Orthorhombic Rb3K3Ag2O2 from first principles

Rb3K3Ag2O2 was built from Rb3K3Au2O2 (P-4m2; itself made from K3AuO by substitution) by replacing Au by Ag, then rearranging the K and Rb atoms into a pattern of space group Pmmm.

Method
Structure relaxed by PBE in the program VASP. Also run on that structure: the hybrid PBE0 (VASP) and r2SCAN (VASP). Relaxed separately: the machine-learned potential MACE-MPA-0.

Computing times, on virtual CPUs of a shared server
Method | k-points | One run
PBE (VASP) | 5×5×3 | 4.8 min on 1 CPU
r2SCAN (VASP) | 5×5×3 | 8 min on 2 CPUs
PBE0 (VASP) | 3×3×2 | 7.3 min on 8 CPUs
MACE-MPA-0 | n/a | under 1 s on 1 CPU
One run is the wall time to compute the 10-atom cell from scratch, at fixed geometry with those k-points, plus any analysis of its bands, orbitals and charges, which differs between methods.

Properties
Property | Method and value
Band gap (eV) | PBE gives 0.19, PBE0 gives 1.75, r2SCAN gives 0.36
Formation energy (eV/atom) | PBE gives −0.569, MACE-MPA-0 gives −0.604
Volume per atom (Å³) | PBE gives 33.94, MACE-MPA-0 gives 32.87
Bulk modulus (GPa) | MACE-MPA-0 gives 13
Harmonic-mean hole mass (m_e) | r2SCAN gives 1.28

The PBE gap is so narrow that the bands may be crossed or inverted.

Stability
At 0 K, MACE-MPA-0 finds a vibration that is very soft or unstable.

Structure
{"space_group": "Pmmm (No. 47)", "abc_angstrom": [5.363, 5.556, 11.39], "angles": [90, 90, 90], "sites": [["O", "1h", 0.5, 0.5, 0.5], ["O", "1f", 0.5, 0.5, 0], ["K", "1d", 0.5, 0, 0.5], ["Rb", "2t", 0.5, 0.5, 0.2514], ["K", "1e", 0, 0.5, 0], ["K", "1g", 0, 0.5, 0.5], ["Rb", "1b", 0.5, 0, 0], ["Ag", "2q", 0, 0, 0.2556]]}